Relaxed structures: B6N5P

In B6N5P, one N atom in 15 (site 3 of 5) was replaced by C, O or S. All runs used one cell of 36 atoms, in which the atoms and the lattice relaxed.

B6N5P (Cm), relaxed in PBE (VASP):
{"group": "Cm", "cell": {"a": 10.022, "b": 2.664, "c": 6.442, "beta": 106.17}, "sites": [["B", "2a", 0.0542, 0, 0.5693], ["B", "2a", 0.1129, 0, 0.2213], ["B", "2a", 0.2356, 0.5, 0.9679], ["B", "2a", 0.2786, 0.5, 0.5507], ["B", "2a", 0.3876, 0, 0.2805], ["B", "2a", 0.4305, 0, 0.9039], ["N", "2a", 0.0132, 0.5, 0.1593], ["N", "2a", 0.1854, 0, 0.4753], ["N", "2a", 0.2421, 0, 0.1096], ["N", "2a", 0.3427, 0.5, 0.8297], ["N", "2a", 0.3998, 0.5, 0.4207], ["P", "2a", 0.0675, 0.5, 0.7616]]}

C substituting for N (site 3 of 5) in B6N5P (Cm), 1 in 15, spin-polarized, relaxed in PBE (VASP):
36
Lattice="5.0331 -3.9417 -0.0059 5.0331 3.9417 -0.0059 -1.7946 0 6.2612" pbc="T T T"
N 7.296 -1.314 0.674
N 2.241 0.004 0.688
N 7.274 1.31 0.682
N 4.871 -2.632 0.978
N 4.871 0.004 0.978
N 4.887 2.628 0.986
B 5.772 -1.314 1.392
B 0.731 0.005 1.378
B 5.764 1.309 1.372
B 3.406 -2.629 1.741
B 3.406 0.001 1.741
B 3.404 2.628 1.746
N 3.25 -1.314 2.629
N 8.33 0.008 2.625
N 3.297 1.306 2.631
C 6.035 -1.314 2.97
N 1.003 -0.013 2.966
N 6.036 1.327 2.96
B 1.803 -1.314 3.427
B 6.842 -0.01 3.434
B 1.809 1.324 3.44
B 4.54 -1.314 3.498
B -0.463 0.009 3.52
B 4.57 1.305 3.514
P 4.339 -2.616 4.801
P 4.339 -0.012 4.801
P 4.338 2.628 4.795
N 1.957 -1.314 5.201
N 6.997 0.008 5.204
N 1.964 1.306 5.21
B 2.703 -2.636 5.674
B 2.703 0.008 5.674
B 2.696 2.628 5.663
B 0.642 -1.314 6.069
B 5.684 -0.007 6.061
B 0.651 1.321 6.067

O substituting for N (site 3 of 5) in B6N5P (Cm), 1 in 15, spin-polarized, relaxed in PBE (VASP):
36
Lattice="5.0268 -4.0389 0.0203 5.0268 4.0389 0.0203 -1.7603 0 6.1816" pbc="T T T"
N 7.255 -1.346 0.723
N 2.23 0.009 0.682
N 7.257 1.338 0.702
N 4.862 -2.697 0.991
N 4.862 0.004 0.991
N 4.866 2.693 1.018
B 5.713 -1.346 1.355
B 0.748 0.004 1.375
B 5.775 1.343 1.395
B 3.402 -2.691 1.732
B 3.402 -0.001 1.732
B 3.371 2.693 1.773
N 3.251 -1.346 2.588
N 3.282 1.326 2.642
N 8.309 0.021 2.662
O 5.854 -1.346 2.819
N 1.042 -0.021 2.956
N 6.069 1.367 2.977
B 1.839 -1.346 3.401
B 4.512 -1.346 3.492
B -0.439 0.001 3.531
B 7.007 0.244 3.545
B 1.98 1.102 3.525
B 4.588 1.345 3.551
P 4.375 -2.679 4.715
P 4.375 -0.013 4.715
P 4.37 2.693 4.732
N 1.999 1.332 5.147
N 1.987 -1.346 5.16
N 7.025 0.015 5.167
B 2.748 -2.686 5.608
B 2.748 -0.006 5.608
B 2.742 2.693 5.608
B 0.663 -1.346 5.993
B 5.689 -0.005 6.009
B 0.662 1.352 5.988

S substituting for N (site 3 of 5) in B6N5P (Cm), 1 in 15, relaxed in PBE (VASP):
36
Lattice="5.0809 -4.038 0.0121 5.0809 4.038 0.0121 -1.7896 0 6.2631" pbc="T T T"
N 7.373 -1.346 0.673
N 2.262 0.01 0.689
N 7.343 1.336 0.701
N 4.912 -2.698 0.992
N 4.912 0.006 0.992
N 4.931 2.692 1.015
B 5.784 -1.346 1.137
B 0.762 -0.001 1.382
B 5.843 1.347 1.394
B 3.435 -2.689 1.753
B 3.435 -0.003 1.753
B 3.45 2.692 1.775
N 3.232 -1.346 2.613
N 8.427 0.031 2.668
N 3.346 1.315 2.656
S 6.069 -1.346 3.038
N 1.043 -0.032 2.987
N 6.124 1.378 2.999
B 1.817 -1.346 3.425
B 1.959 1.176 3.539
B 4.359 -1.346 3.626
B -0.446 0.014 3.577
B 7.04 0.17 3.551
B 4.635 1.332 3.589
P 4.385 -2.697 4.817
P 4.385 0.005 4.817
P 4.411 2.692 4.785
N 1.993 -1.346 5.222
N 7.097 0.025 5.236
N 2.016 1.321 5.224
B 2.765 -2.688 5.693
B 2.765 -0.004 5.693
B 2.775 2.692 5.671
B 0.677 1.351 6.048
B 0.662 -1.346 6.061
B 5.758 -0.005 6.06
